Computed properties of La2Ga2Te3Se (Pm)

This crystal was built from LaGaSe2 (Pmc21) by replacing 75% of the Se by Te in an ordered pattern.

We optimised the atoms and lattice with plane-wave HSE06 in our DFT code, keeping the symmetry. For comparison we relaxed it with r2SCAN (our DFT code), the machine-learned potential PET-OMat-S and PBEsol (our DFT code).

Computing times, on virtual CPUs of a shared AMD EPYC server
Method | k-points | One run
HSE06 (our DFT code) | 4×3×2 | 2 min on 1 CPU
PBEsol (our DFT code) | 7×5×4 | 66 s on 1 CPU
r2SCAN (our DFT code) | 7×5×4 | 1.9 min on 1 CPU
PET-OMat-S | n/a | under 1 s on 1 CPU
One run is the wall time to compute the 8-atom cell from scratch, at fixed geometry with those k-points, plus any analysis of its bands, orbitals and charges, which differs between methods. Semilocal runs correct the energies, forces and stresses of HSE06 (our DFT code) for a coarse k-mesh, and a single run's time leaves them out.

Spin-orbit coupling is left out of the properties listed below, though the crystal holds Te. The HSE06 k-mesh is coarse, which can put its gap about 0.05 eV off.

The crystal is monoclinic, Pm (No. 6), with a = 6.175 Å, b = 4.374 Å, c = 8.307 Å, β = 90.2°. Its sites are Ga 1b (0.474, 1/2, 0.850), 1b (0.546, 1/2, 0.348); Te 1a (0.371, 0, 0.634), 1a (0.625, 0, 0.133), 1b (0.121, 1/2, 0.278); Se 1b (0.874, 1/2, 0.778); La 1a (0.124, 0, 0.985), 1a (0.865, 0, 0.505).

Property | Method and value
Band gap (eV) | HSE06 gives 0.93, r2SCAN gives 0.84, PBEsol gives 0.37
Formation energy (eV/atom) | HSE06 gives −1.358, r2SCAN gives −1.356, PET-OMat-S gives −1.191, PBEsol gives −1.194
Volume per atom (Å³) | HSE06 gives 28.05, r2SCAN gives 28.43, PET-OMat-S gives 28.54, PBEsol gives 26.99
Bulk modulus (GPa) | PET-OMat-S gives 49, PBEsol gives 58
Harmonic-mean electron mass (m_e) | r2SCAN gives 0.593, PBEsol gives 0.519
Harmonic-mean hole mass (m_e) | r2SCAN gives 0.32, PBEsol gives 0.25
Shear modulus (GPa) | PET-OMat-S gives 30, PBEsol gives 37

In HSE06 the gap is indirect. SCAN in the program GPAW has no result, as it didn't converge within the allowed steps.

At 0 K, HSE06 finds no imaginary vibration at the zone centre.